Relaxed structures: CHN5O3

In CHN5O3, every N atom was replaced by P, As or Sb. Each began in the structure of CHN5O3, and the atoms and the lattice relaxed within its symmetry.

CHN5O3 (Cc), relaxed in HSE06+D3 (VASP) (doubtful: two programs disagree under rVV10):
{"group": "Cc", "cell": {"a": 8.02, "b": 9.108, "c": 6.315, "beta": 100.21}, "sites": [["C", "4a", 0.0974, 0.1415, 0.1017], ["H", "4a", 0.1291, 0.3748, 0.3862], ["N", "4a", 0.0352, 0.2435, 0.2176], ["N", "4a", 0.2736, 0.1292, 0.0866], ["N", "4a", 0.3461, 0.3924, 0.5564], ["N", "4a", 0.372, 0.2803, 0.6883], ["N", "4a", 0.481, 0.4467, 0.4973], ["O", "4a", 0.1938, 0.4486, 0.4897], ["O", "4a", 0.3137, 0.0279, 0.9805], ["O", "4a", 0.3684, 0.2222, 0.18]]}

CHN5O3 (Cc), relaxed in LDA (CP2K):
{"group": "Cc", "cell": {"a": 7.886, "b": 8.749, "c": 6.0, "beta": 99.55}, "sites": [["C", "4a", 0.1004, 0.139, 0.1061], ["H", "4a", 0.1187, 0.3625, 0.3709], ["N", "4a", 0.0353, 0.2467, 0.2242], ["N", "4a", 0.2781, 0.1279, 0.0892], ["N", "4a", 0.3428, 0.3955, 0.5568], ["N", "4a", 0.3684, 0.2763, 0.6944], ["N", "4a", 0.4826, 0.453, 0.4975], ["O", "4a", 0.1907, 0.4501, 0.4826], ["O", "4a", 0.3208, 0.0226, 0.9763], ["O", "4a", 0.3728, 0.2268, 0.1861]]}

CHP5O3 (Cc), relaxed in rVV10 (our DFT code):
{"group": "Cc", "cell": {"a": 8.329, "b": 10.896, "c": 6.728, "beta": 104.87}, "sites": [["C", "4a", 0.1137, 0.1565, 0.0373], ["H", "4a", 0.4879, 0.0188, 0.9811], ["O", "4a", 0.169, 0.4692, 0.0479], ["O", "4a", 0.3644, 0.0412, 0.936], ["O", "4a", 0.436, 0.2431, 0.1624], ["P", "4a", 0.0183, 0.0077, 0.9871], ["P", "4a", 0.0711, 0.267, 0.2006], ["P", "4a", 0.3036, 0.2621, 0.6731], ["P", "4a", 0.3164, 0.1769, 0.9909], ["P", "4a", 0.3301, 0.468, 0.6678]]}

CHP5O3 (Cc), relaxed in r2SCAN+D3(BJ) (our DFT code):
{"group": "Cc", "cell": {"a": 8.26, "b": 10.719, "c": 6.618, "beta": 104.57}, "sites": [["C", "4a", 0.1139, 0.156, 0.0363], ["H", "4a", 0.4895, 0.0189, 0.9811], ["O", "4a", 0.1693, 0.4688, 0.0476], ["O", "4a", 0.3666, 0.0418, 0.9364], ["O", "4a", 0.4332, 0.2437, 0.164], ["P", "4a", 0.0147, 0.008, 0.9812], ["P", "4a", 0.0709, 0.265, 0.204], ["P", "4a", 0.3061, 0.2635, 0.6759], ["P", "4a", 0.3164, 0.1765, 0.992], ["P", "4a", 0.3299, 0.4691, 0.6657]]}

CHP5O3 (Cc), relaxed in LDA (Quantum ESPRESSO):
{"group": "Cc", "cell": {"a": 8.119, "b": 10.502, "c": 6.589, "beta": 106.11}, "sites": [["C", "4a", 0.1116, 0.1596, 0.0387], ["H", "4a", 0.0052, 0.4829, 0.4903], ["O", "4a", 0.164, 0.4659, 0.0332], ["O", "4a", 0.3715, 0.0458, 0.952], ["O", "4a", 0.4304, 0.2625, 0.1579], ["P", "4a", 0.0197, 0.0065, 0.9856], ["P", "4a", 0.0675, 0.2712, 0.2049], ["P", "4a", 0.2962, 0.2619, 0.6673], ["P", "4a", 0.3143, 0.1826, 0.9916], ["P", "4a", 0.33, 0.4702, 0.6628]]}
